Relaxed structures: SiO2

A uniaxial stress strained SiO2 along [110]. Positive strain is tensile. The atoms and the rest of the lattice relaxed, so that the only stress is the imposed one.

SiO2 (P43212), relaxed in PBEsol (VASP):
{"group": "P4_32_12", "cell": {"a": 7.535, "c": 9.094}, "sites": [["O", "8b", 0.0373, 0.3837, 0.369], ["O", "8b", 0.1105, 0.8681, 0.0338], ["O", "8b", 0.1392, 0.1858, 0.144], ["Si", "4a", 0.0759, 0.0759, 0], ["Si", "8b", 0.1255, 0.6653, 0.9773]]}

SiO2 (P43212), -1.5% uniaxial strain along [110], relaxed in PBEsol (VASP):
{"group": "C222_1", "cell": {"a": 10.488, "b": 10.705, "c": 9.239}, "sites": [["O", "8c", 0.0172, 0.1215, 0.5313], ["O", "8c", 0.0177, 0.3379, 0.3926], ["O", "8c", 0.1234, 0.4883, 0.7778], ["O", "8c", 0.1564, 0.0212, 0.1434], ["O", "8c", 0.1787, 0.2944, 0.6064], ["O", "8c", 0.2101, 0.1791, 0.3576], ["Si", "4a", 0.0699, 0, 0], ["Si", "4b", 0, 0.4247, 0.25], ["Si", "8c", 0.106, 0.2329, 0.4705], ["Si", "8c", 0.2335, 0.3953, 0.7201]]}

SiO2 (P43212), -3% uniaxial strain along [110], relaxed in PBEsol (VASP):
{"group": "C222_1", "cell": {"a": 10.328, "b": 10.768, "c": 9.313}, "sites": [["O", "8c", 0.0138, 0.3361, 0.3916], ["O", "8c", 0.0227, 0.1212, 0.5317], ["O", "8c", 0.1253, 0.4897, 0.7739], ["O", "8c", 0.1511, 0.0214, 0.1434], ["O", "8c", 0.1815, 0.2983, 0.5998], ["O", "8c", 0.2114, 0.1819, 0.3525], ["Si", "4a", 0.0649, 0, 0], ["Si", "4b", 0, 0.4231, 0.25], ["Si", "8c", 0.1075, 0.234, 0.4674], ["Si", "8c", 0.2356, 0.3958, 0.7166]]}

SiO2 (P43212), -4.5% uniaxial strain along [110], relaxed in PBEsol (VASP):
{"group": "C222_1", "cell": {"a": 10.169, "b": 10.777, "c": 9.442}, "sites": [["O", "8c", 0.0079, 0.3365, 0.3901], ["O", "8c", 0.0321, 0.1218, 0.5288], ["O", "8c", 0.1278, 0.4884, 0.7666], ["O", "8c", 0.1428, 0.019, 0.143], ["O", "8c", 0.1892, 0.3048, 0.5847], ["O", "8c", 0.2105, 0.1882, 0.3392], ["Si", "4a", 0.0566, 0, 0], ["Si", "4b", 0, 0.4241, 0.25], ["Si", "8c", 0.1099, 0.2372, 0.4595], ["Si", "8c", 0.2403, 0.396, 0.7083]]}

SiO2 (P43212), -4.5% uniaxial strain along [110], other dimensions held, relaxed in PBEsol (VASP):
{"group": "C222_1", "cell": {"a": 10.169, "b": 10.648, "c": 9.13}, "sites": [["O", "8c", 0.0161, 0.1182, 0.5477], ["O", "8c", 0.0185, 0.3283, 0.3948], ["O", "8c", 0.1255, 0.4997, 0.2149], ["O", "8c", 0.1542, 0.031, 0.1464], ["O", "8c", 0.1695, 0.2932, 0.6264], ["O", "8c", 0.22, 0.1729, 0.3796], ["Si", "4a", 0.0718, 0, 0], ["Si", "4b", 0, 0.4134, 0.25], ["Si", "8c", 0.1069, 0.2286, 0.4846], ["Si", "8c", 0.2306, 0.397, 0.7336]]}
